Relaxed structures: RbBeI3

In RbBeI3, one I atom in 18 (3-fold site) was replaced by Se, Br or Te. All runs used one cell of 30 atoms, in which the atoms and the lattice relaxed.

Se substituting for I (3-fold site) in RbBeI3 (C2/m), 1 in 18, spin-polarized, relaxed in HSE06:
30
Lattice="0 10.1855 0 -7.2809 -5.0927 6.0202 12.4915 0 6.2768" pbc="T T T"
Be -0.003 3.512 0.012
Be -0.003 6.674 0.012
I -1.432 5.093 1.204
I 1.273 2.172 1.504
I 1.273 8.013 1.504
Rb -5.127 5.093 4.523
Rb 2.029 0 4.67
I 7.201 0 4.707
Rb 8.397 5.093 4.708
I -2.289 -2.47 4.809
I -5.838 0 4.846
I -2.289 2.47 4.809
I 4.545 2.953 4.804
I 0.721 5.093 4.832
I 4.545 7.232 4.804
Be 5.957 -1.581 6.124
Be 5.957 1.581 6.124
Be -0.738 3.643 6.209
Be -0.738 6.543 6.209
I 4.607 0 7.421
Se -1.856 5.093 7.427
I 0.64 -2.17 7.506
Rb -3.111 0 7.549
I 0.64 2.17 7.506
I 7.442 2.78 7.531
I 7.442 7.406 7.531
Rb 3.205 5.093 7.623
Rb 10.183 0 7.77
I 3.911 -2.894 10.801
I 3.911 2.894 10.801

Se substituting for I (3-fold site) in RbBeI3 (C2/m), 1 in 18, spin-polarized, relaxed in PBEsol:
30
Lattice="0 10.0836 0 -6.9287 -5.0418 5.6233 12.1464 0 6.1728" pbc="T T T"
Be 0.001 3.475 0.008
Be 0.001 6.608 0.008
I -1.436 5.042 1.193
I 1.267 2.143 1.505
I 1.267 7.941 1.505
Rb -4.864 5.042 4.195
Rb 2.136 0 4.39
I 6.974 0 4.379
I -2.181 -2.465 4.513
I -5.479 0 4.452
I -2.181 2.465 4.513
I 4.427 2.986 4.646
I 0.809 5.042 4.571
Rb 8.178 5.042 4.592
I 4.427 7.098 4.646
Be 5.821 -1.571 5.907
Be 5.821 1.571 5.907
Be -0.651 3.619 5.962
Be -0.651 6.465 5.962
Rb -2.842 0 7.148
I 0.737 -2.084 7.171
I 4.482 0 7.202
I 0.737 2.084 7.171
Se -1.754 5.042 7.21
I 7.392 2.66 7.285
I 7.392 7.424 7.285
Rb 3.093 5.042 7.382
Rb 10.101 0 7.673
I 3.937 -2.886 10.296
I 3.937 2.886 10.296

Se substituting for I (3-fold site) in RbBeI3 (C2/m), 1 in 18, spin-polarized, relaxed in r2SCAN:
30
Lattice="0 10.2159 0 -7.0339 -5.108 5.7808 12.3216 0 6.3344" pbc="T T T"
Be 0.004 3.516 0.009
Be 0.004 6.7 0.009
I -1.433 5.108 1.204
I 1.281 2.171 1.511
I 1.281 8.045 1.511
Rb -4.94 5.108 4.3
Rb 2.11 0 4.52
I -2.17 -2.478 4.633
I -5.576 0 4.598
I 7.16 0 4.647
I -2.17 2.478 4.633
I 0.848 5.108 4.709
Rb 8.288 5.108 4.706
I 4.524 2.985 4.759
I 4.524 7.231 4.759
Be 5.913 -1.595 6.09
Be 5.913 1.595 6.09
Be -0.643 3.656 6.081
Be -0.643 6.56 6.081
Se -1.766 5.108 7.296
I 0.729 -2.147 7.365
Rb -2.918 0 7.367
I 4.54 0 7.372
I 0.729 2.147 7.365
I 7.407 2.77 7.515
I 7.407 7.446 7.515
Rb 3.209 5.108 7.58
Rb 10.12 0 7.836
I 3.988 -2.912 10.61
I 3.988 2.912 10.61

Br substituting for I (3-fold site) in RbBeI3 (C2/m), 1 in 18, relaxed in HSE06:
30
Lattice="0 10.1971 0 -7.1738 -5.0986 6.2131 12.1651 0 6.3139" pbc="T T T"
Be 0.027 3.516 0.015
Be 0.027 6.682 0.015
I -1.368 5.099 1.259
I 1.369 2.206 1.476
I 1.369 7.991 1.476
I -2.084 -2.254 4.791
Rb 1.583 0 4.843
I -2.084 2.254 4.791
I 4.343 2.879 4.822
Rb -4.78 5.099 4.793
Rb 8.111 5.099 4.834
I 4.343 7.318 4.822
I 7.072 0 5.003
I 0.712 5.099 4.973
Be -0.744 3.591 6.237
Be -0.744 6.606 6.237
Be 5.696 -1.577 6.273
Be 5.696 1.577 6.273
Br -1.984 5.099 7.293
I 4.309 0 7.538
I 0.538 -2.263 7.745
Rb -3.05 0 7.712
I 0.538 2.263 7.745
I 7.046 2.885 7.728
Rb 3.367 5.099 7.743
I 7.046 7.312 7.728
Rb 9.766 0 7.761
I 3.673 -2.89 11.08
I 3.673 2.89 11.08
I 6.408 0 11.292

Br substituting for I (3-fold site) in RbBeI3 (C2/m), 1 in 18, relaxed in PBEsol:
30
Lattice="0 10.0307 0 -6.8286 -5.0154 5.9132 11.7557 0 6.2138" pbc="T T T"
Be 0.024 3.454 0.012
Be 0.024 6.577 0.012
I -1.375 5.015 1.257
I 1.358 2.148 1.477
I 1.358 7.882 1.477
I -1.974 -2.188 4.549
I -1.974 2.188 4.549
Rb -4.57 5.015 4.524
Rb 1.549 0 4.654
I 4.207 2.853 4.659
I 0.803 5.015 4.735
Rb 7.803 5.015 4.713
I 4.207 7.178 4.659
I 6.924 0 4.845
Be -0.652 3.527 5.997
Be -0.652 6.504 5.997
Be 5.544 -1.553 6.117
Be 5.544 1.553 6.117
Br -1.907 5.015 7.051
Rb -2.839 0 7.429
I 4.147 0 7.376
I 0.627 -2.212 7.511
I 0.627 2.212 7.511
Rb 3.332 5.015 7.537
Rb 9.506 0 7.619
I 6.885 2.852 7.58
I 6.885 7.179 7.58
I 3.613 -2.859 10.672
I 3.613 2.859 10.672
I 6.343 0 10.888

Br substituting for I (3-fold site) in RbBeI3 (C2/m), 1 in 18, relaxed in r2SCAN:
30
Lattice="0 10.1965 0 -6.9669 -5.0983 5.9891 12.0282 0 6.3332" pbc="T T T"
I -1.381 5.098 1.257
I 1.373 2.193 1.487
I 1.373 8.003 1.487
I -1.981 -2.239 4.633
I -1.981 2.239 4.633
Rb -4.632 5.098 4.565
Rb 1.605 0 4.713
I 4.327 2.88 4.743
I 4.327 7.316 4.743
I 0.817 5.098 4.834
Rb 8.03 5.098 4.777
I 7.07 0 4.95
Be -6.936 -1.591 6.003
Be -6.936 1.591 6.003
Be -0.655 3.586 6.096
Be -0.655 6.61 6.096
Be 5.673 -1.581 6.215
Be 5.673 1.581 6.215
Br -1.916 5.098 7.144
I 4.265 0 7.479
I 0.627 -2.258 7.618
Rb -2.908 0 7.556
I 0.627 2.258 7.618
I 7.017 2.896 7.686
Rb 3.404 5.098 7.668
I 7.017 7.3 7.686
Rb 9.693 0 7.779
I 3.747 -2.901 10.863
I 3.747 2.901 10.863
I 6.494 0 11.084

Te substituting for I (3-fold site) in RbBeI3 (C2/m), 1 in 18, spin-polarized, relaxed in HSE06:
30
Lattice="0 10.2429 0 -7.2298 -5.1214 6.0174 12.4499 0 6.3243" pbc="T T T"
I -1.41 5.121 1.197
I 1.3 2.195 1.472
I 1.3 8.048 1.472
Rb -5.045 5.121 4.484
Rb 2.032 0 4.649
I -2.221 -2.402 4.765
I 7.207 0 4.769
I -2.221 2.402 4.765
Rb 8.345 5.121 4.757
I 4.555 2.979 4.853
I 0.678 5.121 4.905
I 4.555 7.264 4.853
Be -7.221 -1.586 6.009
Be -7.221 1.586 6.009
Be 5.947 -1.593 6.177
Be 5.947 1.593 6.177
Be -0.745 3.587 6.227
Be -0.745 6.656 6.227
I 4.591 0 7.45
I 0.671 -2.15 7.516
Rb -3.067 0 7.543
I 0.671 2.15 7.516
I 7.436 2.783 7.583
Te -2.037 5.121 7.601
I 7.436 7.46 7.583
Rb 3.189 5.121 7.664
Rb 10.185 0 7.79
I 3.924 -2.902 10.834
I 3.924 2.902 10.834
I 6.661 0 11.139

Te substituting for I (3-fold site) in RbBeI3 (C2/m), 1 in 18, spin-polarized, relaxed in PBEsol:
30
Lattice="0 10.0997 0 -6.8701 -5.0498 5.6972 12.024 0 6.2194" pbc="T T T"
I -1.399 5.05 1.201
I 1.312 2.151 1.464
I 1.312 7.949 1.464
Rb -4.762 5.05 4.224
Rb 2.002 0 4.449
I -2.097 -2.355 4.496
I 6.97 0 4.521
I -2.097 2.355 4.496
I 4.385 2.984 4.697
I 0.772 5.05 4.671
Rb 8.045 5.05 4.657
I 4.385 7.116 4.697
Be -6.854 -1.568 5.685
Be -6.854 1.568 5.685
Be 5.758 -1.576 5.993
Be 5.758 1.576 5.993
Be -0.66 3.543 5.993
Be -0.66 6.557 5.993
Rb -2.823 0 7.228
I 0.746 -2.086 7.266
I 4.403 0 7.263
I 0.746 2.086 7.266
I 7.286 2.7 7.395
Te -1.954 5.05 7.373
I 7.286 7.4 7.395
Rb 3.111 5.05 7.464
Rb 9.969 0 7.668
I 3.867 -2.884 10.413
I 3.867 2.884 10.413
I 6.593 0 10.703

Te substituting for I (3-fold site) in RbBeI3 (C2/m), 1 in 18, spin-polarized, relaxed in r2SCAN:
30
Lattice="0 10.2515 0 -6.998 -5.1257 5.8292 12.2541 0 6.371" pbc="T T T"
I -1.414 5.126 1.204
I 1.311 2.192 1.479
I 1.311 8.059 1.479
Rb -4.844 5.126 4.319
Rb 2.011 0 4.549
I -2.088 -2.376 4.61
I -2.088 2.376 4.61
I 7.165 0 4.751
I 4.505 2.992 4.802
I 0.804 5.126 4.791
Rb 8.211 5.126 4.751
I 4.505 7.259 4.802
Be -6.987 -1.593 5.819
Be -6.987 1.593 5.819
Be -0.647 3.586 6.106
Be -0.647 6.666 6.106
Be 5.875 -1.603 6.155
Be 5.875 1.603 6.155
I 0.756 -2.145 7.426
Rb -2.913 0 7.417
I 4.494 0 7.413
I 0.756 2.145 7.426
Te -1.958 5.126 7.469
I 7.348 2.796 7.588
Rb 3.23 5.126 7.634
I 7.348 7.456 7.588
Rb 10.048 0 7.836
I 3.954 -2.916 10.688
I 3.954 2.916 10.688
I 6.703 0 10.983
